Orthorhombic NdYFe2Al2 from first principles

The starting structure is that of YFeAl (Amm2), with the Y on one of its sites replaced by Nd.

Method
VASP relaxed the atoms and the lattice in PBE, with PBE PAW potentials (Al, Fe_pv, Y_sv, Nd_3), a 520 eV cutoff, Gaussian smearing of 0.1 eV and 6×6×2 k-points along the computed cell's own vectors. The spins are collinear and spin–orbit coupling is left out, so no moment has an orbital part. An atom's moment is the part within a sphere round it, so the atoms' moments needn't add up to the cell's. In a test, such moments on V to Ni lay typically 0.2 to 0.4 μB from measured ordered moments. In a test, a search of spin orders like the one below ended with antiparallel spins for three in four known antiferromagnets, and with parallel ones for seven in eight ferromagnets.

Computing times, on virtual CPUs of a shared server
Method | k-points | Work | Runs | Total CPU time
PBE (VASP) | 6×6×2 | 1 cell of 24 atoms, relaxed | 9 | 20 h
A total includes any relaxation, mostly from another method's geometry, and further runs for band edges, spin states, other properties or references, whose cells and meshes can differ.

The 4f electrons of Nd are frozen in the core, as in Nd³⁺, so no computed moment includes theirs. By Hund's rules the free ion has 3.27 μB, from spin and orbit together, and a crystal's field can lower that. The PBE formation energy is against the pure elements, each relaxed by the same method, and has no fitted corrections. In a test on known compounds, such values lay typically 0.05 eV per atom from measured enthalpies, and over 0.18 in one case of ten. It doesn't show whether the crystal is stable against other compounds.

Structure
The crystal is orthorhombic (Amm2). Its 24-atom cell in fractional coordinates:
a, b, c = 5.461, 5.484, 17.375 Å; α, β, γ = 90°, 90°, 119.86°
Al 0.1609 0.3218 0
Al 0.3234 0.1629 0.25
Al 0.8394 0.1629 0.25
Al 0.8374 0.6748 0.25
Al 0.1609 0.3218 0.5
Al 0.3234 0.1629 0.75
Al 0.8394 0.1629 0.75
Al 0.8374 0.6748 0.75
Fe 0.9931 0.9862 0.1198
Fe 0.9931 0.9862 0.3802
Fe 0.6808 0.8439 0
Fe 0.1631 0.8439 0
Fe 0.9931 0.9862 0.6198
Fe 0.9931 0.9862 0.8802
Fe 0.6808 0.8439 0.5
Fe 0.1631 0.8439 0.5
Y 0.3372 0.6744 0.1501
Y 0.3372 0.6744 0.3499
Y 0.3372 0.6744 0.6501
Y 0.3372 0.6744 0.8499
Nd 0.667 0.334 0.0929
Nd 0.667 0.334 0.4071
Nd 0.667 0.334 0.5929
Nd 0.667 0.334 0.9071

Spin moments in μB, without the 4f electrons of Nd, in the same order of atoms:
PBE: −0.04 0.00 0.00 0.00 0.04 0.00 0.00 0.00 2.00 −2.00 2.11 2.11 −2.00 2.00 −2.11 −2.11 −0.21 0.21 0.21 −0.21 −0.20 0.20 0.20 −0.20

Results
Net spin moment of the 24-atom cell, without the 4f electrons of Nd: PBE gives 0.00 μB
Formation energy: PBE gives −0.227 eV/atom
Volume: PBE gives 18.80 Å³ per atom

In PBE the state given has antiparallel spins that cancel, and no gap or one of under 0.1 eV. Its spins started with sizes of 3 μB on Fe. The cell was doubled to hold this order. The crystal was first relaxed from a start with parallel spins, and two other patterns of signs were then tried at that geometry. The lower lay 17 meV per atom of Fe below the first state, so it was relaxed in its turn and is the one given. The first had parallel spins, with a net moment of 12.56 μB for this cell. An order that wasn't tried may lie lower. The relaxation kept the symmetry of the atoms and their starting spins. Any distortions of under 0.02 Å were then averaged out.